Monoclinic SnZnS2 from first principles

The starting structure is that of SnO (Pmn2_1), with O replaced by S and half of the Sn replaced by Zn in one ordered arrangement.

Structure relaxed by rVV10 in our DFT code. Also run on that structure: the hybrid HSE03 (VASP).

Computing times, on virtual CPUs of a shared Intel Xeon (Granite Rapids) server
Method | k-points | One run
rVV10 (our DFT code) | 7×8×5 | 99 s on 1 CPU
r2SCAN+rVV10 (our DFT code) | 7×8×5 | 3.1 min on 1 CPU
HSE03 (VASP) | 4×4×3 | not given
One run is the wall time to compute the 4-atom cell from scratch, at fixed geometry with those k-points, plus any analysis of its bands, orbitals and charges, which differs between methods.

A machine-learned potential finds that this structure, once disturbed, distorts and gains at least 8 meV per atom. The HSE03 k-mesh misses a band edge, which was reached by a step of 0.24 eV along the rVV10 bands. The formation energy's elemental references include the S8 molecule. The geometry comes from the rVV10 functional, which tends to make lattice constants too large, by up to about 3%.

The crystal is monoclinic (Pm). Its primitive cell in extended XYZ format, in Å:
4
Lattice="4.44 0 -0.0004 0 3.9381 0 -1.4546 0 5.9387" pbc="T T T"
S 0.866 0 1.803
S 2.349 1.969 4.678
Zn 0.022 1.969 0.941
Sn 0.514 0 4.456

Zn has 3 S at 2.30 to 2.31 Å; Sn has 3 S at 2.68 to 2.70 Å.

Property | Method and value
Band gap (eV) | rVV10 gives 0.00, HSE03 gives 0.21
Formation energy (eV/atom) | rVV10 gives −0.605
Volume per atom (Å³) | rVV10 gives 25.96
Bulk modulus (GPa) | rVV10 gives 26
Shear modulus (GPa) | rVV10 gives 15
Highest TO phonon at Γ (cm⁻¹) | rVV10 gives 298

It has no band gap in rVV10.

At 0 K, rVV10 finds no imaginary vibration at the zone centre.